SnNiC2O6 (R-3)

The starting structure is that of MgB2SnO6 (R-3), with Mg replaced by Ni, and B replaced by C.

Method
VASP relaxed the atoms and the lattice in PBE+U, with PBE PAW potentials (C, O, Ni_pv, Sn_d), a 520 eV cutoff, Gaussian smearing of 0.05 eV, U = 6.2 eV on Ni d and 6×6×6 k-points along the computed cell's own vectors. r2SCAN was run once at that geometry, with no U, from the same starting spins. The spins are collinear and spin–orbit coupling is left out, so no moment has an orbital part. An atom's moment is the part within a sphere round it, so the atoms' moments needn't add up to the cell's. In a test, such moments on V to Ni lay typically 0.2 to 0.4 μB from measured ordered moments. In a test, a search of spin orders like the one below ended with antiparallel spins for three in four known antiferromagnets, and with parallel ones for seven in eight ferromagnets.

Computing times, on virtual CPUs of a shared server
Method | k-points | Work | Runs | Total CPU time
PBE+U (VASP) | 6×6×6 | 1 cell of 10 atoms, relaxed | 6 | 1.9 h
r2SCAN (VASP) | 6×6×6 | 1 cell of 10 atoms, fixed geometry | 1 | 19 min
A total includes any relaxation, mostly from another method's geometry, and further runs for band edges, spin states, other properties or references, whose cells and meshes can differ.

The PBE+U formation energy is against the pure elements, each relaxed by the same method but with no U on Ni. It includes the fitted corrections of Wang et al. (2021) that the Materials Project uses: −0.687 eV for each O and −2.541 eV for each Ni. In a test on known compounds, such values lay typically 0.05 eV per atom from measured enthalpies, and over 0.18 in one case of ten. It doesn't show whether the crystal is stable against other compounds.

Results
Property | Method and value
Net spin moment of the 10-atom cell | PBE+U gives 2.00 μB, r2SCAN gives 1.99 μB
Formation energy | PBE+U gives −1.687 eV/atom
Volume | PBE+U gives 11.68 Å³ per atom

In PBE+U the state given has parallel spins, and a gap at the computed k-points. Its spins started with sizes of 3 μB on Ni. The crystal was first relaxed from a start with parallel spins, and two other patterns of signs were then tried at that geometry. The first state is the one given. The nearest other had antiparallel spins that cancel, and lay within 1 meV per atom of Ni of it, above or below. So small a difference leaves the true order open. The relaxation kept the symmetry of the atoms and their starting spins. Any distortions of under 0.02 Å were then averaged out.

Structure
The crystal is trigonal (R-3). Its 10-atom cell in fractional coordinates:
a, b, c = 6.27, 6.27, 6.27 Å; α, β, γ = 46.12°, 46.12°, 46.12°
C 0.2624 0.2624 0.2624
C 0.7376 0.7376 0.7376
O 0.5442 0.0208 0.2165
O 0.2165 0.5442 0.0208
O 0.9792 0.7835 0.4558
O 0.4558 0.9792 0.7835
O 0.7835 0.4558 0.9792
O 0.0208 0.2165 0.5442
Ni 0 0 0
Sn 0.5 0.5 0.5

Spin moments in μB, in the same order of atoms:
PBE+U: 0.00 0.00 0.02 0.02 0.02 0.02 0.02 0.02 1.81 0.00
r2SCAN: 0.01 0.01 0.04 0.04 0.04 0.04 0.04 0.04 1.72 0.00